Relaxed structures: Sn2Si3

Shear strain was applied to Sn2Si3 between [001] and [010]. The strain is the decrease of the right angle between them, in hundredths of a radian. Indices refer to the conventional cell of the ordered crystal (C2/m). On the cubic axes of the simpler crystal in which Si and Sn aren't told apart, [001] is of the type <100> and [010] is of the type <110>. Only the atoms relaxed in the strained cells.

Sn2Si3 (C2/m), relaxed in LDA (CP2K):
{"group": "C2/m", "cell": {"a": 21.098, "b": 4.108, "c": 5.804, "beta": 105.67}, "sites": [["Si", "4i", 0.0498, 0.5, 0.9464], ["Si", "4i", 0.1498, 0.5, 0.247], ["Si", "4i", 0.2431, 0.5, 0.101], ["Sn", "4i", 0.0535, 0, 0.694], ["Sn", "4i", 0.1613, 0, 0.5159]]}

Sn2Si3 (C2/m), +1.2% shear strain between [001] and [010], relaxed in r2SCAN (VASP):
{"group": "P-1", "cell": {"a": 4.165, "b": 5.905, "c": 10.89, "alpha": 105.29, "beta": 100.84, "gamma": 90.69}, "sites": [["Si", "2i", 0.2565, 0.8996, 0.5141], ["Si", "2i", 0.3501, 0.7552, 0.7002], ["Si", "2i", 0.4503, 0.052, 0.9005], ["Sn", "2i", 0.0507, 0.6956, 0.1073], ["Sn", "2i", 0.1643, 0.5149, 0.3236]]}

Sn2Si3 (C2/m), +1.2% shear strain between [001] and [010], relaxed in PBEsol (GPAW):
{"group": "P-1", "cell": {"a": 4.156, "b": 5.877, "c": 10.854, "alpha": 105.25, "beta": 100.85, "gamma": 90.69}, "sites": [["Si", "2i", 0.2566, 0.9008, 0.5146], ["Si", "2i", 0.3501, 0.7547, 0.7005], ["Si", "2i", 0.4504, 0.0527, 0.9005], ["Sn", "2i", 0.0509, 0.6948, 0.1079], ["Sn", "2i", 0.1653, 0.5153, 0.3248]]}

Sn2Si3 (C2/m), +1.2% shear strain between [001] and [010], relaxed in LDA (CP2K):
{"group": "P-1", "cell": {"a": 4.108, "b": 5.804, "c": 10.74, "alpha": 105.25, "beta": 100.84, "gamma": 90.69}, "sites": [["Si", "2i", 0.2562, 0.899, 0.5137], ["Si", "2i", 0.3502, 0.753, 0.7004], ["Si", "2i", 0.4502, 0.0536, 0.9004], ["Sn", "2i", 0.0508, 0.694, 0.1071], ["Sn", "2i", 0.1637, 0.5159, 0.3226]]}

Sn2Si3 (C2/m), +2.4% shear strain between [001] and [010], relaxed in r2SCAN (VASP):
{"group": "P-1", "cell": {"a": 4.165, "b": 5.905, "c": 10.884, "alpha": 105.16, "beta": 100.66, "gamma": 91.38}, "sites": [["Si", "2i", 0.256, 0.8996, 0.5141], ["Si", "2i", 0.3501, 0.7552, 0.7002], ["Si", "2i", 0.4502, 0.052, 0.9005], ["Sn", "2i", 0.0479, 0.6956, 0.1073], ["Sn", "2i", 0.1667, 0.515, 0.3235]]}

Sn2Si3 (C2/m), +2.4% shear strain between [001] and [010], relaxed in PBEsol (GPAW):
{"group": "P-1", "cell": {"a": 4.156, "b": 5.878, "c": 10.847, "alpha": 105.13, "beta": 100.67, "gamma": 91.38}, "sites": [["Si", "2i", 0.256, 0.9008, 0.5146], ["Si", "2i", 0.3498, 0.7547, 0.7005], ["Si", "2i", 0.4505, 0.0528, 0.9005], ["Sn", "2i", 0.0478, 0.6947, 0.108], ["Sn", "2i", 0.1682, 0.5153, 0.3248]]}

Sn2Si3 (C2/m), +2.4% shear strain between [001] and [010], relaxed in LDA (CP2K):
{"group": "P-1", "cell": {"a": 4.108, "b": 5.804, "c": 10.733, "alpha": 105.13, "beta": 100.66, "gamma": 91.38}, "sites": [["Si", "2i", 0.2556, 0.8989, 0.5137], ["Si", "2i", 0.3502, 0.753, 0.7004], ["Si", "2i", 0.4501, 0.0536, 0.9005], ["Sn", "2i", 0.0481, 0.6939, 0.1071], ["Sn", "2i", 0.1662, 0.5159, 0.3226]]}

Sn2Si3 (C2/m), +3.6% shear strain between [001] and [010], relaxed in r2SCAN (VASP):
{"group": "P-1", "cell": {"a": 4.166, "b": 5.906, "c": 10.877, "alpha": 105.04, "beta": 100.48, "gamma": 92.06}, "sites": [["Si", "2i", 0.2555, 0.8995, 0.5141], ["Si", "2i", 0.3501, 0.7553, 0.7003], ["Si", "2i", 0.4503, 0.052, 0.9005], ["Sn", "2i", 0.045, 0.6954, 0.1073], ["Sn", "2i", 0.1693, 0.5151, 0.3235]]}

Sn2Si3 (C2/m), +3.6% shear strain between [001] and [010], relaxed in PBEsol (GPAW):
{"group": "P-1", "cell": {"a": 4.157, "b": 5.878, "c": 10.841, "alpha": 105.0, "beta": 100.49, "gamma": 92.06}, "sites": [["Si", "2i", 0.2553, 0.9008, 0.5146], ["Si", "2i", 0.3495, 0.7547, 0.7006], ["Si", "2i", 0.4506, 0.0528, 0.9006], ["Sn", "2i", 0.0446, 0.6945, 0.108], ["Sn", "2i", 0.1712, 0.5154, 0.3248]]}

Sn2Si3 (C2/m), +3.6% shear strain between [001] and [010], relaxed in LDA (CP2K):
{"group": "P-1", "cell": {"a": 4.108, "b": 5.805, "c": 10.727, "alpha": 105.0, "beta": 100.48, "gamma": 92.06}, "sites": [["Si", "2i", 0.255, 0.8989, 0.5137], ["Si", "2i", 0.3502, 0.7531, 0.7004], ["Si", "2i", 0.4499, 0.0536, 0.9005], ["Sn", "2i", 0.0456, 0.6938, 0.1071], ["Sn", "2i", 0.1686, 0.5161, 0.3226]]}
